Relaxed structures: Co5O8

In Co5O8, one Co atom in 10 (4-fold site) was replaced by Cu or Zn. All runs used one cell of 26 atoms, in which the atoms and the lattice relaxed.

Co5O8 (F-43m), spin-polarized, relaxed in PBEsol (VASP):
{"group": "F-43m", "cell": {"a": 7.928}, "sites": [["Co", "4d", 0.25, 0.25, 0.75], ["Co", "16e", 0.127, 0.127, 0.373], ["O", "16e", 0.1139, 0.1139, 0.6139], ["O", "16e", 0.1407, 0.1407, 0.1407]]}

Cu substituting for Co (4-fold site) in Co5O8 (F-43m), 1 in 10, spin-polarized, relaxed in PBEsol (VASP):
{"group": "P-4m2", "cell": {"a": 5.613, "c": 7.934}, "sites": [["Co", "1a", 0, 0, 0], ["Co", "4j", 0, 0.2461, 0.3769], ["Co", "4k", 0.2544, 0.5, 0.1227], ["Cu", "1c", 0.5, 0.5, 0.5], ["O", "4j", 0, 0.219, 0.6089], ["O", "4j", 0, 0.2721, 0.135], ["O", "4k", 0.2208, 0.5, 0.3598], ["O", "4k", 0.2818, 0.5, 0.8899]]}

Zn substituting for Co (4-fold site) in Co5O8 (F-43m), 1 in 10, spin-polarized, relaxed in PBEsol (VASP):
{"group": "P-4m2", "cell": {"a": 5.621, "c": 7.96}, "sites": [["Co", "1a", 0, 0, 0], ["Co", "4j", 0, 0.2448, 0.3755], ["Co", "4k", 0.2529, 0.5, 0.1215], ["O", "4j", 0, 0.2186, 0.6077], ["O", "4j", 0, 0.2713, 0.1345], ["O", "4k", 0.2209, 0.5, 0.3589], ["O", "4k", 0.283, 0.5, 0.8905], ["Zn", "1c", 0.5, 0.5, 0.5]]}
